Relaxed structures: UO2F2

Sheets with different numbers of (0001) layers were taken from layered UO2F2, stacked as in the bulk. Each sheet stands free in vacuum, and its atoms and in-plane lattice relaxed.

UO2F2 (R-3m), relaxed in r2SCAN+rVV10+SOC:
{"group": "R-3m", "cell": {"a": 4.201, "c": 15.015}, "sites": [["F", "6c", 0, 0, 0.3357], ["O", "6c", 0, 0, 0.1166], ["U", "3a", 0, 0, 0]]}

A sheet of UO2F2 (R-3m), 1 layer, relaxed in r2SCAN+rVV10+SOC:
5
Lattice="4.196 0 0 -2.098 3.6338 0 0 0 16.5569" pbc="T T F"
O 0 0 6.527
U 0 0 8.278
F 2.098 1.211 8.278
F 0 2.423 8.278
O 0 0 10.03

A sheet of UO2F2 (R-3m), 2 layers, relaxed in r2SCAN+rVV10+SOC:
10
Lattice="4.1973 0 0 -2.0987 3.635 0 0 0 21.5137" pbc="T T F"
O 0 0 6.468
U 0 0 8.22
F 2.099 1.212 8.208
F 0 2.423 8.235
O 0 0 9.971
O 2.099 1.212 11.542
F 0 0 13.305
U 2.099 1.212 13.294
F 0 2.423 13.278
O 2.099 1.212 15.045

A sheet of UO2F2 (R-3m), 3 layers, relaxed in r2SCAN+rVV10+SOC:
15
Lattice="4.1989 0 0 -2.0995 3.6364 0 0 0 26.4706" pbc="T T F"
O 0 0 6.45
U 0 0 8.201
F 2.099 1.212 8.187
F 0 2.424 8.221
O 0 0 9.953
O 2.099 1.212 11.484
U 2.099 1.212 13.235
F 0 2.424 13.201
F 0 0 13.269
O 2.099 1.212 14.987
O 0 2.424 16.518
F 0 0 18.249
F 2.099 1.212 18.283
U 0 2.424 18.269
O 0 2.424 20.02

A sheet of UO2F2 (R-3m), 4 layers, relaxed in r2SCAN+rVV10+SOC:
20
Lattice="4.1999 0 0 -2.0999 3.6372 0 0 0 31.4274" pbc="T T F"
O 0 0 6.427
U 0 0 8.178
F 2.1 1.212 8.164
F 0 2.425 8.198
O 0 0 9.929
O 2.1 1.212 11.457
F 0 0 13.244
U 2.1 1.212 13.208
F 0 2.425 13.172
O 2.1 1.212 14.959
O 0 2.425 16.468
F 0 0 18.184
U 0 2.425 18.219
F 2.1 1.212 18.255
O 0 2.425 19.971
O 0 0 21.498
U 0 0 23.25
F 2.1 1.212 23.23
F 0 2.425 23.263
O 0 0 25.001
